Relaxed structures: Pd5In

One point defect at a time was put into Pd5In: Pd vacancy (next to 3 In and 9 Pd); In vacancy; B interstitial. The perfect cell has 24 atoms. Its lattice was held, and the atoms relaxed.

Pd5In (R32), relaxed in PBEsol:
{"group": "R32", "cell": {"a": 4.798, "c": 13.791}, "sites": [["In", "3b", 0, 0, 0.5], ["Pd", "6c", 0, 0, 0.1672], ["Pd", "9d", 0, 0.6697, 0]]}

A neutral Pd vacancy (next to 3 In and 9 Pd) in Pd5In (R32), 24-atom cell, relaxed in r2SCAN:
{"group": "R3", "cell": {"a": 9.673, "c": 13.89}, "sites": [["In", "3a", 0, 0, 0.5001], ["In", "9b", 0.1703, 0.3411, 0.8333], ["Pd", "3a", 0, 0, 0.8333], ["Pd", "9b", 0.0006, 0.6659, 0], ["Pd", "9b", 0.0007, 0.1646, 0.0007], ["Pd", "9b", 0.0008, 0.1669, 0.3324], ["Pd", "9b", 0.0052, 0.5023, 0.8331], ["Pd", "9b", 0.1658, 0.8324, 0.5002], ["Pd", "9b", 0.166, 0.4987, 0.3335]]}

A neutral Pd vacancy (next to 3 In and 9 Pd) in Pd5In (R32), 24-atom cell, relaxed in PBEsol:
{"group": "R3", "cell": {"a": 9.597, "c": 13.791}, "sites": [["In", "3a", 0, 0, 0.5002], ["In", "9b", 0.171, 0.3425, 0.8332], ["Pd", "3a", 0, 0, 0.8332], ["Pd", "9b", 0.0006, 0.6656, 0], ["Pd", "9b", 0.0013, 0.1648, 0.0003], ["Pd", "9b", 0.0014, 0.1675, 0.3327], ["Pd", "9b", 0.004, 0.5017, 0.833], ["Pd", "9b", 0.1659, 0.4986, 0.3337], ["Pd", "9b", 0.1661, 0.8321, 0.5004]]}

A neutral In vacancy in Pd5In (R32), 24-atom cell, relaxed in r2SCAN:
{"group": "R32", "cell": {"a": 9.673, "c": 13.89}, "sites": [["In", "9e", 0, 0.4989, 0.5], ["Pd", "6c", 0, 0, 0.1686], ["Pd", "9d", 0, 0.1659, 0], ["Pd", "9d", 0, 0.6644, 0], ["Pd", "18f", 0.0009, 0.1656, 0.3358], ["Pd", "18f", 0.0056, 0.5026, 0.167]]}

A neutral In vacancy in Pd5In (R32), 24-atom cell, relaxed in PBEsol:
{"group": "R32", "cell": {"a": 9.597, "c": 13.791}, "sites": [["In", "9e", 0, 0.4988, 0.5], ["Pd", "6c", 0, 0, 0.1688], ["Pd", "9d", 0, 0.1657, 0], ["Pd", "9d", 0, 0.6643, 0], ["Pd", "18f", 0.0016, 0.1659, 0.3361], ["Pd", "18f", 0.0064, 0.503, 0.1672]]}

A neutral B interstitial in Pd5In (R32), 24-atom cell, relaxed in r2SCAN:
25
Lattice="-4.8363 -2.7922 4.6299 -4.8363 2.7922 -4.6299 0 -5.5845 -4.6299" pbc="T T T"
In -2.428 -4.185 -6.943
Pd -4.799 -2.765 -6.921
In -7.181 -4.04 -6.805
Pd -6.438 -5.581 -4.617
Pd -1.606 -5.564 -4.605
Pd -8.871 -4.235 -4.61
Pd -4.038 -4.192 -4.633
Pd -6.423 -2.758 -4.581
Pd -1.651 -2.795 -4.647
Pd -4.007 -1.375 -4.629
Pd -6.408 0.023 -4.612
Pd -4.035 1.402 -4.601
Pd -4.846 -5.62 -2.373
Pd -7.231 -4.175 -2.309
Pd -2.411 -4.135 -2.33
In -9.666 -2.812 -2.328
In -4.824 -2.782 -2.339
Pd -7.254 -1.38 -2.254
Pd -2.408 -1.379 -2.32
Pd -4.833 0.018 -2.313
Pd -4.093 -4.342 -0.124
Pd -6.455 -2.81 0.001
Pd -4.037 -1.361 -0.036
B -3.341 -2.947 1.006
Pd -4.85 -2.804 2.373

A neutral B interstitial in Pd5In (R32), 24-atom cell, relaxed in PBEsol:
25
Lattice="-4.7985 -2.7704 4.5969 -4.7985 2.7704 -4.5969 0 -5.5408 -4.5969" pbc="T T T"
In -2.409 -4.152 -6.893
Pd -4.764 -2.741 -6.87
In -7.13 -4.013 -6.763
Pd -6.387 -5.537 -4.585
Pd -1.592 -5.523 -4.569
Pd -8.803 -4.205 -4.577
Pd -4.007 -4.158 -4.601
Pd -1.637 -2.773 -4.612
Pd -6.374 -2.738 -4.55
Pd -3.972 -1.366 -4.596
Pd -6.354 0.018 -4.59
Pd -4.001 1.394 -4.568
Pd -4.81 -5.573 -2.355
Pd -7.176 -4.145 -2.293
Pd -2.391 -4.103 -2.314
In -9.587 -2.783 -2.314
In -4.786 -2.761 -2.317
Pd -2.393 -1.37 -2.302
Pd -4.798 0.021 -2.301
Pd -7.191 -1.375 -2.235
Pd -4.056 -4.31 -0.124
Pd -6.404 -2.793 0.005
Pd -4.01 -1.342 -0.038
B -3.311 -2.919 1.009
Pd -4.82 -2.779 2.358
